Orthorhombic MoPd2Si3 from first principles

The starting structure is a calculated one from the Alexandria database (agm002186793).

The geometry is from r2SCAN (VASP, 450 eV cutoff) under symmetry constraints. Values from PBEsol (VASP) and the machine-learned potential PET-OMAD-S follow a separate relaxation.

Computing times, on virtual CPUs of a shared Intel Xeon server
Method | k-points | One run
r2SCAN (VASP) | 10×4×6 | 4.2 min on 2 CPUs
PBEsol (VASP) | 10×4×6 | 5.4 min on 1 CPU
PET-OMAD-S | n/a | under 1 s on 1 CPU
One run is the wall time to compute the 12-atom cell from scratch, at fixed geometry with those k-points, plus any analysis of its bands, orbitals and charges, which differs between methods.

The density of states is a broadened average over interpolated bands, and can be 20% or more from the value at the Fermi level itself.

data_MoPd2Si3
_symmetry_space_group_name_H-M 'Pmc21'
_symmetry_Int_Tables_number 26
_cell_length_a 3.425
_cell_length_b 9.253
_cell_length_c 5.524
_cell_angle_alpha 90
_cell_angle_beta 90
_cell_angle_gamma 90
loop_
_atom_site_label
_atom_site_fract_x
_atom_site_fract_y
_atom_site_fract_z
Si1 0 0.6274 0.3444
Si2 0.5 0.0609 0.6783
Si3 0.5 0.2814 0.1815
Mo1 0 0.1055 0.0002
Pd1 0 0.2135 0.5008
Pd2 0.5 0.5345 0.012

Property | r2SCAN | PBEsol | PET-OMAD-S
Formation energy (eV/atom) | −0.501 | −0.602 | −0.609
Volume per atom (Å³) | 14.59 | 14.36 | 14.34
Bulk modulus (GPa) | n/a | 195 | 185
Density of states within 0.4 eV of E_F (states/eV per atom) | 0.27 | 0.27 | n/a
Shear modulus (GPa) | n/a | 93 | 90
Debye temperature from elasticity (K) | n/a | 480 | 472
Highest phonon at Γ (cm⁻¹) | n/a | 420 | 412

It has no band gap in r2SCAN.

At 0 K, PBEsol finds no imaginary vibration at the zone centre.